Relaxed structures: WMoS2Se2

Biaxial strain was applied to WMoS2Se2 in the (0001) plane. Positive strain is tensile. The atoms and the rest of the lattice relaxed, so that the only stress is the imposed one.

WMoS2Se2 (P3m1), -1% biaxial strain in the (0001) plane, relaxed in PBE+D3(BJ) (GPAW):
{"group": "P3m1", "cell": {"a": 3.179, "c": 12.437}, "sites": [["Mo", "1a", 0, 0, 0.7449], ["S", "1a", 0, 0, 0.1204], ["S", "1b", "1/3", "2/3", 0.621], ["Se", "1a", 0, 0, 0.3849], ["Se", "1b", "1/3", "2/3", 0.8834], ["W", "1b", "1/3", "2/3", 0.2454]]}

WMoS2Se2 (P3m1), -0.5% biaxial strain in the (0001) plane, relaxed in PBE+D3(BJ) (GPAW):
{"group": "P3m1", "cell": {"a": 3.195, "c": 12.414}, "sites": [["Mo", "1a", 0, 0, 0.7449], ["S", "1a", 0, 0, 0.1207], ["S", "1b", "1/3", "2/3", 0.6212], ["Se", "1a", 0, 0, 0.3846], ["Se", "1b", "1/3", "2/3", 0.8832], ["W", "1b", "1/3", "2/3", 0.2454]]}

WMoS2Se2 (P3m1), +0.5% biaxial strain in the (0001) plane, relaxed in PBE+D3(BJ) (GPAW):
{"group": "P3m1", "cell": {"a": 3.227, "c": 12.37}, "sites": [["Mo", "1a", 0, 0, 0.7449], ["S", "1a", 0, 0, 0.1212], ["S", "1b", "1/3", "2/3", 0.6217], ["Se", "1a", 0, 0, 0.3841], ["Se", "1b", "1/3", "2/3", 0.8828], ["W", "1b", "1/3", "2/3", 0.2454]]}

WMoS2Se2 (P3m1), +1% biaxial strain in the (0001) plane, relaxed in PBE+D3(BJ) (GPAW):
{"group": "P3m1", "cell": {"a": 3.243, "c": 12.348}, "sites": [["Mo", "1a", 0, 0, 0.7449], ["S", "1a", 0, 0, 0.1214], ["S", "1b", "1/3", "2/3", 0.6219], ["Se", "1a", 0, 0, 0.3839], ["Se", "1b", "1/3", "2/3", 0.8826], ["W", "1b", "1/3", "2/3", 0.2453]]}

WMoS2Se2 (P3m1), +1% biaxial strain in the (0001) plane, other dimensions held, relaxed in PBE+D3(BJ) (GPAW):
{"group": "P3m1", "cell": {"a": 3.243, "c": 12.393}, "sites": [["Mo", "1a", 0, 0, 0.7449], ["S", "1a", 0, 0, 0.1218], ["S", "1b", "1/3", "2/3", 0.6223], ["Se", "1a", 0, 0, 0.3834], ["Se", "1b", "1/3", "2/3", 0.8821], ["W", "1b", "1/3", "2/3", 0.2454]]}
